Relaxed structures from a DFT study of Cr on Bi's site in Bi2Te3 (R-3m)

They can include metastable forms and reference structures, such as a clean host or a free molecule. Learned potentials proposed many of the starting structures, and made any amorphous part.

A periodic cell (Bi19CrTe30, charge +3, net moment 2 μB), relaxed in DD-RSH-CAM:
50
Lattice="-10.9873 3.8061 0 -2.1975 6.3435 -10.4599 -2.1975 -8.8809 -10.4599" pbc="T T T"
Bi -8.724 -0.026 -18.873
Bi -13.148 0.003 -18.8
Te -6.564 -1.273 -17.105
Te -10.938 -1.246 -17.082
Te -13.171 2.537 -17.126
Te -13.184 -2.529 -14.275
Te -8.777 -2.511 -14.28
Te -4.368 -2.5 -14.315
Te -10.951 1.263 -14.254
Te -6.588 1.33 -14.266
Te -13.183 5.111 -14.258
Te -8.822 5.083 -14.208
Bi -6.574 -3.811 -12.573
Bi -13.192 -0.015 -12.574
Bi -8.811 0 -12.577
Bi -4.422 0.003 -12.552
Bi -11.001 -3.805 -12.502
Bi -6.632 3.795 -12.451
Bi -10.998 3.876 -12.513
Bi -13.218 7.623 -12.497
Te -8.772 -5.057 -10.465
Te -10.969 -1.262 -10.478
Te -6.427 -1.342 -10.351
Te -4.412 2.515 -10.428
Te -8.795 2.568 -10.419
Te -11.008 6.331 -10.442
Te -2.2 6.332 -10.442
Te -6.597 6.353 -10.426
Te -4.378 -4.865 -10.341
Te -2.362 -1.313 -10.312
Cr -4.387 -2.517 -8.677
Bi -2.195 -6.348 -8.453
Bi -8.725 -2.511 -8.387
Bi -6.591 1.208 -8.353
Bi -11.051 1.267 -8.413
Bi -2.221 1.225 -8.341
Bi -8.774 5.035 -8.341
Bi -4.371 5.038 -8.335
Te -6.307 -3.664 -6.97
Te -2.469 -3.674 -6.929
Te -4.42 -0.315 -6.838
Te -8.846 -0.03 -6.631
Te -11.014 3.76 -6.617
Te -6.591 3.759 -6.606
Te -2.181 3.774 -6.609
Te -2.229 -1.215 -3.788
Te -4.404 2.535 -3.827
Te -8.789 2.556 -3.782
Bi -2.235 1.266 -2.074
Bi -6.607 1.315 -2

A periodic cell (Bi19CrTe30, charge -3, net moment 4 μB), relaxed in DD-RSH-CAM:
50
Lattice="-10.9873 3.8061 0 -2.1975 6.3435 -10.4599 -2.1975 -8.8809 -10.4599" pbc="T T T"
Bi -13.18 0.006 -18.87
Bi -8.733 0.065 -18.893
Te -6.611 -1.307 -17.127
Te -10.962 -1.242 -17.149
Te -13.181 2.507 -17.148
Te -13.157 -2.45 -14.267
Te -8.758 -2.48 -14.253
Te -4.364 -2.487 -14.282
Te -6.575 1.34 -14.262
Te -10.917 1.329 -14.243
Te -13.14 5.124 -14.223
Te -8.843 5.067 -14.175
Bi -4.386 0.017 -12.551
Bi -10.988 -3.756 -12.531
Bi -6.584 -3.808 -12.516
Bi -13.15 0.026 -12.549
Bi -8.744 0.033 -12.496
Bi -6.641 3.807 -12.468
Bi -13.203 7.655 -12.514
Bi -11.045 3.782 -12.412
Te -2.202 -8.87 -10.467
Te -8.798 -5.075 -10.473
Te -10.987 -1.253 -10.481
Te -6.546 -1.285 -10.483
Te -4.4 2.532 -10.454
Te -6.574 6.35 -10.48
Te -4.362 -4.908 -10.416
Te -2.327 -1.297 -10.357
Te -8.798 2.546 -10.436
Te -11.034 6.343 -10.419
Cr -4.378 -2.606 -8.559
Bi -2.184 -6.302 -8.365
Bi -8.726 -2.547 -8.437
Bi -11.063 1.245 -8.358
Bi -6.588 1.179 -8.387
Bi -2.251 1.203 -8.37
Bi -4.386 5.042 -8.392
Bi -8.774 5.088 -8.379
Te -6.447 -3.752 -6.887
Te -4.434 -0.32 -6.828
Te -2.282 -3.803 -6.729
Te -8.815 -0.061 -6.671
Te -6.615 3.74 -6.66
Te -2.228 3.742 -6.65
Te -11.003 3.786 -6.657
Te -2.208 -1.182 -3.787
Te -4.395 2.547 -3.787
Te -8.769 2.581 -3.794
Bi -6.646 1.244 -2.021
Bi -2.208 1.272 -2.046
